Relaxed structures: C6H8O2

Hydrostatic pressure was applied to C6H8O2. The atoms and the lattice relaxed at each pressure.

C6H8O2 (C2/c), relaxed in r2SCAN+D3(BJ) (doubtful: two programs disagree under rVV10):
{"group": "C2/c", "cell": {"a": 19.502, "b": 3.807, "c": 15.375, "beta": 101.17}, "sites": [["C", "8f", 0.0863, 0.1673, 0.3045], ["C", "8f", 0.0891, 0.3608, 0.5647], ["C", "8f", 0.1555, 0.0906, 0.3601], ["C", "8f", 0.1556, 0.255, 0.6183], ["C", "8f", 0.2164, 0.2177, 0.3449], ["C", "8f", 0.2172, 0.3715, 0.6021], ["H", "8f", 0.0104, 0.3206, 0.9455], ["H", "8f", 0.0513, 0.2807, 0.3444], ["H", "8f", 0.0611, 0.0751, 0.7768], ["H", "8f", 0.09, 0.3443, 0.2499], ["H", "8f", 0.1536, 0.0796, 0.6732], ["H", "8f", 0.1559, 0.0846, 0.9161], ["H", "8f", 0.2163, 0.3943, 0.2893], ["H", "8f", 0.2165, 0.4526, 0.0463], ["O", "8f", 0.0344, 0.2348, 0.5934], ["O", "8f", 0.0837, 0.4463, 0.9988]]}

C6H8O2 (C2/c), relaxed in rVV10 (doubtful: two programs disagree under rVV10):
{"group": "C2/c", "cell": {"a": 19.592, "b": 3.813, "c": 15.343, "beta": 100.73}, "sites": [["C", "8f", 0.0853, 0.1627, 0.3045], ["C", "8f", 0.0901, 0.3638, 0.5649], ["C", "8f", 0.1543, 0.0845, 0.3602], ["C", "8f", 0.1565, 0.2581, 0.6184], ["C", "8f", 0.2155, 0.2137, 0.3451], ["C", "8f", 0.2183, 0.3763, 0.6021], ["H", "8f", 0.0099, 0.3194, 0.9442], ["H", "8f", 0.0496, 0.2702, 0.3453], ["H", "8f", 0.0606, 0.0792, 0.7748], ["H", "8f", 0.0889, 0.3469, 0.2506], ["H", "8f", 0.1545, 0.0941, 0.916], ["H", "8f", 0.1545, 0.0805, 0.6734], ["H", "8f", 0.2154, 0.3937, 0.2895], ["H", "8f", 0.2179, 0.4454, 0.0461], ["O", "8f", 0.0351, 0.2351, 0.5948], ["O", "8f", 0.0844, 0.4419, 0.9983]]}

C6H8O2 (C2/c), relaxed in r2SCAN+rVV10:
{"group": "C2/c", "cell": {"a": 19.474, "b": 3.775, "c": 15.317, "beta": 101.02}, "sites": [["C", "8f", 0.086, 0.169, 0.3044], ["C", "8f", 0.0891, 0.3585, 0.5646], ["C", "8f", 0.1551, 0.0925, 0.3604], ["C", "8f", 0.1556, 0.252, 0.6184], ["C", "8f", 0.2163, 0.2203, 0.345], ["C", "8f", 0.2173, 0.3694, 0.6018], ["H", "8f", 0.0106, 0.3182, 0.9456], ["H", "8f", 0.0507, 0.2848, 0.3443], ["H", "8f", 0.0607, 0.0762, 0.7769], ["H", "8f", 0.0898, 0.3462, 0.2492], ["H", "8f", 0.1536, 0.0753, 0.6736], ["H", "8f", 0.1555, 0.0834, 0.9169], ["H", "8f", 0.2162, 0.3977, 0.2889], ["H", "8f", 0.2166, 0.4536, 0.0456], ["O", "8f", 0.0342, 0.2308, 0.5934], ["O", "8f", 0.0837, 0.4463, 0.9986]]}

C6H8O2 (C2/c), at 2 GPa, relaxed in r2SCAN+D3(BJ) (doubtful: two programs disagree under rVV10):
{"group": "C2/c", "cell": {"a": 19.152, "b": 3.591, "c": 14.717, "beta": 100.31}, "sites": [["C", "8f", 0.0832, 0.1862, 0.301], ["C", "8f", 0.0891, 0.3443, 0.565], ["C", "8f", 0.1524, 0.1095, 0.36], ["C", "8f", 0.1561, 0.2295, 0.6193], ["C", "8f", 0.2146, 0.2438, 0.344], ["C", "8f", 0.2187, 0.3517, 0.6012], ["H", "8f", 0.0122, 0.3098, 0.9447], ["H", "8f", 0.0461, 0.307, 0.341], ["H", "8f", 0.0585, 0.0722, 0.7726], ["H", "8f", 0.0879, 0.3698, 0.2436], ["H", "8f", 0.1521, 0.0742, 0.9186], ["H", "8f", 0.1541, 0.0438, 0.6765], ["H", "8f", 0.2151, 0.4292, 0.2859], ["H", "8f", 0.2184, 0.4622, 0.043], ["O", "8f", 0.0331, 0.2132, 0.5951], ["O", "8f", 0.0843, 0.4479, 0.9969]]}

C6H8O2 (C2/c), at 2 GPa, relaxed in rVV10 (doubtful: two programs disagree under rVV10):
{"group": "C2/c", "cell": {"a": 19.274, "b": 3.613, "c": 14.744, "beta": 100.02}, "sites": [["C", "8f", 0.0827, 0.1828, 0.3009], ["C", "8f", 0.0899, 0.3464, 0.5652], ["C", "8f", 0.1517, 0.1063, 0.36], ["C", "8f", 0.1567, 0.2314, 0.6192], ["C", "8f", 0.214, 0.2418, 0.3441], ["C", "8f", 0.2195, 0.3535, 0.6011], ["H", "8f", 0.0118, 0.3096, 0.9437], ["H", "8f", 0.0452, 0.2993, 0.3414], ["H", "8f", 0.0585, 0.075, 0.7713], ["H", "8f", 0.0873, 0.3709, 0.244], ["H", "8f", 0.1513, 0.0791, 0.9184], ["H", "8f", 0.1546, 0.0446, 0.6764], ["H", "8f", 0.2147, 0.4285, 0.286], ["H", "8f", 0.2194, 0.4598, 0.0427], ["O", "8f", 0.0336, 0.214, 0.5962], ["O", "8f", 0.0849, 0.4447, 0.9966]]}

C6H8O2 (C2/c), at 2 GPa, relaxed in r2SCAN+rVV10:
{"group": "C2/c", "cell": {"a": 19.138, "b": 3.578, "c": 14.694, "beta": 100.28}, "sites": [["C", "8f", 0.083, 0.1884, 0.3007], ["C", "8f", 0.089, 0.3413, 0.5648], ["C", "8f", 0.1522, 0.1119, 0.3601], ["C", "8f", 0.156, 0.2259, 0.6191], ["C", "8f", 0.2145, 0.2468, 0.3441], ["C", "8f", 0.2188, 0.3488, 0.6009], ["H", "8f", 0.0124, 0.3081, 0.9449], ["H", "8f", 0.0458, 0.3109, 0.3406], ["H", "8f", 0.0583, 0.0716, 0.7725], ["H", "8f", 0.0878, 0.3718, 0.243], ["H", "8f", 0.1519, 0.0723, 0.9188], ["H", "8f", 0.1541, 0.0393, 0.6765], ["H", "8f", 0.2151, 0.4328, 0.2857], ["H", "8f", 0.2184, 0.4644, 0.0425], ["O", "8f", 0.0329, 0.2094, 0.5949], ["O", "8f", 0.0843, 0.4494, 0.9967]]}

C6H8O2 (C2/c), at 4 GPa, relaxed in r2SCAN+D3(BJ):
{"group": "C2/c", "cell": {"a": 18.968, "b": 3.478, "c": 14.359, "beta": 99.96}, "sites": [["C", "8f", 0.0818, 0.1944, 0.2994], ["C", "8f", 0.0889, 0.335, 0.5654], ["C", "8f", 0.1511, 0.1184, 0.3603], ["C", "8f", 0.1562, 0.2163, 0.62], ["C", "8f", 0.2138, 0.2568, 0.3436], ["C", "8f", 0.2192, 0.3419, 0.6006], ["H", "8f", 0.0134, 0.3045, 0.9444], ["H", "8f", 0.0439, 0.3213, 0.3393], ["H", "8f", 0.0572, 0.0734, 0.7712], ["H", "8f", 0.087, 0.3796, 0.2401], ["H", "8f", 0.1507, 0.0698, 0.9204], ["H", "8f", 0.1545, 0.0253, 0.6787], ["H", "8f", 0.2146, 0.4466, 0.2839], ["H", "8f", 0.2189, 0.4667, 0.0409], ["O", "8f", 0.0322, 0.2013, 0.5962], ["O", "8f", 0.0845, 0.4491, 0.9958]]}

C6H8O2 (C2/c), at 4 GPa, relaxed in rVV10:
{"group": "C2/c", "cell": {"a": 19.073, "b": 3.504, "c": 14.402, "beta": 99.56}, "sites": [["C", "8f", 0.0813, 0.1935, 0.2993], ["C", "8f", 0.0896, 0.3363, 0.5654], ["C", "8f", 0.1505, 0.1161, 0.3599], ["C", "8f", 0.1567, 0.2165, 0.6197], ["C", "8f", 0.2133, 0.2562, 0.3436], ["C", "8f", 0.22, 0.3433, 0.6007], ["H", "8f", 0.0131, 0.3037, 0.9437], ["H", "8f", 0.043, 0.3145, 0.3399], ["H", "8f", 0.0572, 0.0726, 0.7694], ["H", "8f", 0.0865, 0.3849, 0.2408], ["H", "8f", 0.1498, 0.0752, 0.9195], ["H", "8f", 0.1547, 0.0227, 0.6779], ["H", "8f", 0.2144, 0.4489, 0.2844], ["H", "8f", 0.2201, 0.4627, 0.0414], ["O", "8f", 0.0325, 0.2012, 0.5969], ["O", "8f", 0.0852, 0.446, 0.9957]]}

C6H8O2 (C2/c), at 4 GPa, relaxed in r2SCAN+rVV10:
{"group": "C2/c", "cell": {"a": 18.956, "b": 3.47, "c": 14.344, "beta": 99.92}, "sites": [["C", "8f", 0.0816, 0.1961, 0.2992], ["C", "8f", 0.0888, 0.3322, 0.5651], ["C", "8f", 0.1509, 0.1199, 0.3603], ["C", "8f", 0.1562, 0.2128, 0.6198], ["C", "8f", 0.2137, 0.2592, 0.3436], ["C", "8f", 0.2193, 0.3398, 0.6004], ["H", "8f", 0.0136, 0.3031, 0.9446], ["H", "8f", 0.0435, 0.3235, 0.339], ["H", "8f", 0.057, 0.0725, 0.7709], ["H", "8f", 0.0869, 0.382, 0.2397], ["H", "8f", 0.1505, 0.0694, 0.9204], ["H", "8f", 0.1545, 0.0203, 0.6785], ["H", "8f", 0.2146, 0.4503, 0.2839], ["H", "8f", 0.2189, 0.4673, 0.0407], ["O", "8f", 0.032, 0.1977, 0.5958], ["O", "8f", 0.0845, 0.4505, 0.9956]]}

C6H8O2 (C2/c), at 8 GPa, relaxed in r2SCAN+D3(BJ):
{"group": "C2/c", "cell": {"a": 18.707, "b": 3.339, "c": 13.903, "beta": 99.51}, "sites": [["C", "8f", 0.0801, 0.2059, 0.2973], ["C", "8f", 0.0883, 0.3211, 0.5658], ["C", "8f", 0.1496, 0.129, 0.3606], ["C", "8f", 0.1562, 0.1975, 0.6209], ["C", "8f", 0.213, 0.2737, 0.3431], ["C", "8f", 0.2197, 0.33, 0.5998], ["H", "8f", 0.0154, 0.298, 0.9443], ["H", "8f", 0.0411, 0.3399, 0.3372], ["H", "8f", 0.0556, 0.0729, 0.7689], ["H", "8f", 0.0862, 0.3946, 0.2358], ["H", "8f", 0.1491, 0.067, 0.9223], ["H", "8f", 0.155, 0.0023, 0.1812], ["H", "8f", 0.2141, 0.4712, 0.2818], ["H", "8f", 0.2192, 0.4697, 0.0385], ["O", "8f", 0.0307, 0.184, 0.5972], ["O", "8f", 0.0846, 0.4519, 0.9944]]}

C6H8O2 (C2/c), at 8 GPa, relaxed in rVV10:
{"group": "C2/c", "cell": {"a": 18.828, "b": 3.366, "c": 13.952, "beta": 99.2}, "sites": [["C", "8f", 0.0798, 0.2013, 0.2975], ["C", "8f", 0.0891, 0.3232, 0.5659], ["C", "8f", 0.1492, 0.1257, 0.3604], ["C", "8f", 0.1566, 0.1987, 0.6206], ["C", "8f", 0.2126, 0.2724, 0.3431], ["C", "8f", 0.2203, 0.3317, 0.6], ["H", "8f", 0.015, 0.2976, 0.9437], ["H", "8f", 0.0405, 0.3315, 0.338], ["H", "8f", 0.0557, 0.0772, 0.7684], ["H", "8f", 0.0855, 0.3931, 0.2361], ["H", "8f", 0.1487, 0.0725, 0.9218], ["H", "8f", 0.1552, 0.0035, 0.1805], ["H", "8f", 0.2138, 0.4718, 0.282], ["H", "8f", 0.2203, 0.4657, 0.0392], ["O", "8f", 0.0311, 0.1852, 0.5979], ["O", "8f", 0.0854, 0.4483, 0.9943]]}

C6H8O2 (C2/c), at 8 GPa, relaxed in r2SCAN+rVV10:
{"group": "C2/c", "cell": {"a": 18.704, "b": 3.337, "c": 13.89, "beta": 99.49}, "sites": [["C", "8f", 0.08, 0.2063, 0.2973], ["C", "8f", 0.0883, 0.3195, 0.5657], ["C", "8f", 0.1495, 0.1295, 0.3606], ["C", "8f", 0.1561, 0.1953, 0.6208], ["C", "8f", 0.213, 0.2753, 0.3432], ["C", "8f", 0.2197, 0.3289, 0.5998], ["H", "8f", 0.0156, 0.297, 0.9446], ["H", "8f", 0.0409, 0.3406, 0.3372], ["H", "8f", 0.0555, 0.0733, 0.7689], ["H", "8f", 0.0861, 0.3951, 0.2356], ["H", "8f", 0.1491, 0.0676, 0.9224], ["H", "8f", 0.155, 0.006, 0.181], ["H", "8f", 0.2141, 0.474, 0.2818], ["H", "8f", 0.2192, 0.4694, 0.0385], ["O", "8f", 0.0306, 0.1819, 0.5969], ["O", "8f", 0.0846, 0.4523, 0.9944]]}
